Computed properties of Ga2NBr (P-6m2)

The starting structure is that of GaS (P6_3/mmc), with S replaced by equal parts of N and Br in one ordered arrangement.

Our DFT code relaxed the cell in r2SCAN+rVV10, with our DFT code's soft PAW datasets, plane waves to 500 eV, Gaussian smearing of 0.1 eV. That geometry also served for the hybrid HSE06 (our DFT code). A copy was also relaxed with rVV10 (our DFT code).

Computing times, on virtual CPUs of a shared Intel Xeon (Granite Rapids) server
Method | k-points | One run
r2SCAN+rVV10 (our DFT code) | 14×14×2 | 3.4 min on 1 CPU
r2SCAN+rVV10 (VASP) | 14×14×2 | not given
rVV10 (our DFT code) | 14×14×2 | 2.1 min on 1 CPU
r2SCAN (our DFT code) | 14×14×2 | 77 s on 1 CPU
HSE06 (our DFT code) | 8×8×1 | 3.3 min on 1 CPU
One run is the wall time to compute the 8-atom cell from scratch, at fixed geometry with those k-points, plus any analysis of its bands, orbitals and charges, which differs between methods.

A machine-learned potential finds that this structure, once disturbed, distorts and gains at least 148 meV per atom. The formation energy's elemental references include the Br2 molecule.

Property | r2SCAN+rVV10 | HSE06 | rVV10
Band gap (eV) | 0.70 | 1.11 | 0.37
Formation energy (eV/atom) | −0.275 | n/a | −0.277
Volume per atom (Å³) | 21.06 | n/a | 21.85
Harmonic-mean electron mass (m_e) | 0.850 | n/a | 0.815
Harmonic-mean hole mass (m_e) | 1.27 | n/a | 1.49

In r2SCAN+rVV10 the gap is indirect; the valence edge is mainly N p; the conduction edge is mainly Ga p and Br p.

data_Ga2NBr
_symmetry_space_group_name_H-M 'P-6m2'
_symmetry_Int_Tables_number 187
_cell_length_a 3.277
_cell_length_b 3.277
_cell_length_c 18.112
_cell_angle_alpha 90
_cell_angle_beta 90
_cell_angle_gamma 120
loop_
_atom_site_label
_atom_site_fract_x
_atom_site_fract_y
_atom_site_fract_z
N1 0 0 0.1071
Ga1 0.6667 0.3333 0.1071
Ga2 0 0 0.3906
Br1 0.6667 0.3333 0.2886